Relaxed structures: SnBiSbS4

In a sheet of SnBiSbS4, one S atom in 16 (next to 3 Sb and 3 Sn) was replaced by As or Br. All runs used one cell of 28 atoms, in which the atoms and the in-plane lattice relaxed.

As substituting for S (next to 3 Sb and 3 Sn) in a sheet of SnBiSbS4, 1 in 16, spin-polarized, relaxed in PBE (GPAW):
28
Lattice="8.0935 0 0 -4.0467 7.0092 0 0 0 22.9156" pbc="T T F"
S 0 0.034 6.488
S 4.047 0 6.479
S -1.994 3.488 6.488
S 1.994 3.488 6.488
Bi 0 2.336 7.874
Bi 4.047 2.327 7.934
Bi -2.015 5.846 7.934
Bi 2.015 5.846 7.934
S 2.091 1.129 9.831
S 6.003 1.129 9.831
S 4.047 4.673 9.758
S 0 4.75 9.831
Sn 4.047 0 11.37
Sn 2.052 3.521 11.609
Sn 6.041 3.521 11.609
Sn 4.047 6.976 11.609
As 0 2.336 13.21
S 4.047 2.487 13.256
S -2.154 5.766 13.256
S 2.154 5.766 13.256
Sb 4.047 4.673 14.892
Sb 1.948 1.212 15.133
Sb 6.146 1.212 15.133
Sb 0 4.585 15.133
S 4.047 0 16.437
S 0 0.11 16.436
S -1.928 3.45 16.436
S 1.928 3.45 16.436

Br substituting for S (next to 3 Sb and 3 Sn) in a sheet of SnBiSbS4, 1 in 16, relaxed in PBE (GPAW):
28
Lattice="8.1528 0 0 -4.0764 7.0605 0 0 0 22.9156" pbc="T T F"
S 4.076 0 6.407
S 2.083 3.556 6.444
S 6.07 3.556 6.444
S 4.076 7.009 6.444
Bi 4.076 2.35 7.799
Bi -2.035 5.886 7.799
Bi 2.035 5.886 7.799
Bi 0 2.353 7.945
S 4.076 4.707 9.734
S 1.938 1.235 9.78
S 6.215 1.235 9.78
S 0 4.591 9.78
Sn 2.095 3.563 11.324
Sn 6.058 3.563 11.324
Sn 4.076 6.995 11.324
Sn 4.076 0 11.846
Br 0 2.353 13.263
S 4.076 2.227 13.362
S -1.928 5.947 13.362
S 1.928 5.947 13.362
Sb 2.131 1.123 15.188
Sb 6.022 1.123 15.188
Sb 4.076 4.707 15.205
Sb 0 4.814 15.188
S 2.112 3.573 16.477
S 6.041 3.573 16.477
S 4.076 6.975 16.477
S 4.076 0 16.561
